Relaxed structures: ZrFeCoGa

In ZrFeCoGa, every Fe atom was replaced by Ru or Os. Each began in the structure of ZrFeCoGa, and the atoms and the lattice relaxed within its symmetry.

ZrFeCoGa (F-43m), relaxed in LDA (GPAW):
{"group": "F-43m", "cell": {"a": 5.905}, "sites": [["Co", "4d", 0.25, 0.25, 0.75], ["Fe", "4c", 0.25, 0.25, 0.25], ["Ga", "4b", 0, 0, 0.5], ["Zr", "4a", 0, 0, 0]]}

ZrFeCoGa (F-43m), relaxed in optPBE-vdW (VASP):
{"group": "F-43m", "cell": {"a": 6.052}, "sites": [["Co", "4d", 0.25, 0.25, 0.75], ["Fe", "4c", 0.25, 0.25, 0.25], ["Ga", "4b", 0, 0, 0.5], ["Zr", "4a", 0, 0, 0]]}

ZrFeCoGa (F-43m), relaxed in SCAN (GPAW):
{"group": "F-43m", "cell": {"a": 5.988}, "sites": [["Co", "4d", 0.25, 0.25, 0.75], ["Fe", "4c", 0.25, 0.25, 0.25], ["Ga", "4b", 0, 0, 0.5], ["Zr", "4a", 0, 0, 0]]}

ZrRuCoGa (F-43m), relaxed in optPBE-vdW (VASP):
{"group": "F-43m", "cell": {"a": 6.201}, "sites": [["Co", "4d", 0.25, 0.25, 0.75], ["Ga", "4b", 0, 0, 0.5], ["Ru", "4c", 0.25, 0.25, 0.25], ["Zr", "4a", 0, 0, 0]]}

ZrRuCoGa (F-43m), relaxed in SCAN (GPAW):
{"group": "F-43m", "cell": {"a": 6.126}, "sites": [["Co", "4d", 0.25, 0.25, 0.75], ["Ga", "4b", 0, 0, 0.5], ["Ru", "4c", 0.25, 0.25, 0.25], ["Zr", "4a", 0, 0, 0]]}

ZrOsCoGa (F-43m), relaxed in PBEsol (VASP):
{"group": "F-43m", "cell": {"a": 6.15}, "sites": [["Co", "4d", 0.25, 0.25, 0.75], ["Ga", "4b", 0, 0, 0.5], ["Os", "4c", 0.25, 0.25, 0.25], ["Zr", "4a", 0, 0, 0]]}

ZrOsCoGa (F-43m), relaxed in LDA (GPAW):
{"group": "F-43m", "cell": {"a": 6.096}, "sites": [["Co", "4d", 0.25, 0.25, 0.75], ["Ga", "4b", 0, 0, 0.5], ["Os", "4c", 0.25, 0.25, 0.25], ["Zr", "4a", 0, 0, 0]]}

ZrOsCoGa (F-43m), relaxed in optPBE-vdW (VASP):
{"group": "F-43m", "cell": {"a": 6.242}, "sites": [["Co", "4d", 0.25, 0.25, 0.75], ["Ga", "4b", 0, 0, 0.5], ["Os", "4c", 0.25, 0.25, 0.25], ["Zr", "4a", 0, 0, 0]]}

ZrOsCoGa (F-43m), relaxed in SCAN (GPAW):
{"group": "F-43m", "cell": {"a": 6.146}, "sites": [["Co", "4d", 0.25, 0.25, 0.75], ["Ga", "4b", 0, 0, 0.5], ["Os", "4c", 0.25, 0.25, 0.25], ["Zr", "4a", 0, 0, 0]]}

ZrOsCoGa (F-43m), held on the lattice of ZrFeCoGa, spin-polarized, relaxed in r2SCAN (VASP):
{"group": "F-43m", "cell": {"a": 5.994}, "sites": [["Co", "4d", 0.25, 0.25, 0.75], ["Ga", "4b", 0, 0, 0.5], ["Os", "4c", 0.25, 0.25, 0.25], ["Zr", "4a", 0, 0, 0]]}

ZrOsCoGa (F-43m), held on the lattice of ZrFeCoGa, spin-polarized, relaxed in PBEsol (VASP):
{"group": "F-43m", "cell": {"a": 5.958}, "sites": [["Co", "4d", 0.25, 0.25, 0.75], ["Ga", "4b", 0, 0, 0.5], ["Os", "4c", 0.25, 0.25, 0.25], ["Zr", "4a", 0, 0, 0]]}

ZrOsCoGa (F-43m), held on the lattice of ZrFeCoGa, spin-polarized, relaxed in LDA (GPAW):
{"group": "F-43m", "cell": {"a": 5.905}, "sites": [["Co", "4d", 0.25, 0.25, 0.75], ["Ga", "4b", 0, 0, 0.5], ["Os", "4c", 0.25, 0.25, 0.25], ["Zr", "4a", 0, 0, 0]]}

ZrOsCoGa (F-43m), held on the lattice of ZrFeCoGa, spin-polarized, relaxed in optPBE-vdW (VASP):
{"group": "F-43m", "cell": {"a": 6.052}, "sites": [["Co", "4d", 0.25, 0.25, 0.75], ["Ga", "4b", 0, 0, 0.5], ["Os", "4c", 0.25, 0.25, 0.25], ["Zr", "4a", 0, 0, 0]]}

ZrOsCoGa (F-43m), held on the lattice of ZrFeCoGa, spin-polarized, relaxed in SCAN (GPAW):
{"group": "F-43m", "cell": {"a": 5.988}, "sites": [["Co", "4d", 0.25, 0.25, 0.75], ["Ga", "4b", 0, 0, 0.5], ["Os", "4c", 0.25, 0.25, 0.25], ["Zr", "4a", 0, 0, 0]]}
